Crystal record: NbMoGa6 (P4/mmm)

NbMoGa6 was derived from NbMoAl6 (P4/mmm) by replacing Al by Ga.

r2SCAN: meta-GGA DFT (our DFT code), gave the structure
HSE06: hybrid DFT (our DFT code), relaxed for itself
PBEsol: plane-wave DFT (our DFT code), relaxed for itself

Computing times, on virtual CPUs of a shared Intel Xeon server
Method | k-points | One run
r2SCAN (our DFT code) | 10×10×5 | 3.8 min on 2 CPUs
PBEsol (our DFT code) | 10×10×5 | 3.7 min on 1 CPU
OFR2 (VASP) | 10×10×5 | not given
r2SCAN+rVV10 (our DFT code) | 10×10×5 | 1.9 min on 2 CPUs
HSE06 (our DFT code) | 8×8×4 | 2.7 min on 8 CPUs
PBEsol+DMFT (w2dynamics) | 10×10×4 | not given
One run is the wall time to compute the 8-atom cell from scratch, at fixed geometry with those k-points, plus any analysis of its bands, orbitals and charges, which differs between methods. DMFT's k-points and times are for primitive cells, which can have fewer atoms, and one run covers its bands and all the iterations of its loop.

A machine-learned potential finds that this structure, once disturbed, distorts and gains at least 5 meV per atom. r2SCAN tends to overstate a metal's moments. HSE06 tends to make a metal's bands too wide and its moments too large, so a GGA is often nearer to measurement. The density of states is a broadened average over interpolated bands, and can be 20% or more from the value at the Fermi level itself. The spins were started parallel, and another order may lie lower.

The crystal is tetragonal (P4/mmm). Its primitive cell in fractional coordinates:
a, b, c = 3.788, 3.788, 8.56 Å; α, β, γ = 90°, 90°, 90°
Ga 0 0 0.5
Ga 0.5 0.5 0
Ga 0 0.5 0.2546
Ga 0 0.5 0.7454
Ga 0.5 0 0.2546
Ga 0.5 0 0.7454
Nb 0 0 0
Mo 0.5 0.5 0.5

At 0 K, PBEsol finds no imaginary vibration at the zone centre, though the machine-learned potential MACE-MPA-0 finds it unstable, with imaginary vibration in a supercell of 32 atoms (down to 38i cm⁻¹).

Property | Method and value
Formation energy (eV/atom) | r2SCAN gives −0.219, HSE06 gives −0.263, PBEsol gives −0.241
Spin moment per atom (μB) | r2SCAN gives 0.10, HSE06 gives 0.12, PBEsol gives 0.06
Volume per atom (Å³) | r2SCAN gives 15.35, HSE06 gives 15.39, PBEsol gives 15.12
Bulk modulus (GPa) | r2SCAN gives 140, HSE06 gives 141, PBEsol gives 141
Density of states at E_F (states/eV per atom) | r2SCAN gives 0.18, HSE06 gives 0.08, PBEsol gives 0.40
Shear modulus (GPa) | r2SCAN gives 83, HSE06 gives 92, PBEsol gives 69

It has no band gap in r2SCAN. It has none in HSE06 either. Dynamical mean-field theory (PBEsol+DMFT in w2dynamics; U = 3.2 eV and J = 0.53 eV on Mo d; U = 3 eV and J = 0.48 eV on Nb d) describes the paramagnet at 600 K. Such results depend on U and J. The paramagnet is a metal whose quasiparticles are damped, so its mass enhancement is rough. It has a mass enhancement of 1.6 and no large unscreened d moment.